Relaxed structures: AuCl3

Hydrostatic pressure was applied to AuCl3. The atoms and the lattice relaxed at each pressure.

AuCl3 (P21/c), at 2 GPa, relaxed in rev-vdW-DF2 (VASP):
{"group": "P2_1/c", "cell": {"a": 6.128, "b": 10.672, "c": 6.042, "beta": 110.11}, "sites": [["Au", "4e", 0.0145, 0.5903, 0.7449], ["Cl", "4e", 0.2523, 0.163, 0.5998], ["Cl", "4e", 0.2763, 0.5021, 0.5782], ["Cl", "4e", 0.3038, 0.6746, 0.0554]]}

AuCl3 (P21/c), at 4 GPa, relaxed in rev-vdW-DF2 (VASP):
{"group": "P2_1/c", "cell": {"a": 5.956, "b": 10.413, "c": 5.904, "beta": 108.18}, "sites": [["Au", "4e", 0.002, 0.5912, 0.7477], ["Cl", "4e", 0.2795, 0.1646, 0.597], ["Cl", "4e", 0.2805, 0.0012, 0.0864], ["Cl", "4e", 0.2833, 0.6747, 0.0695]]}
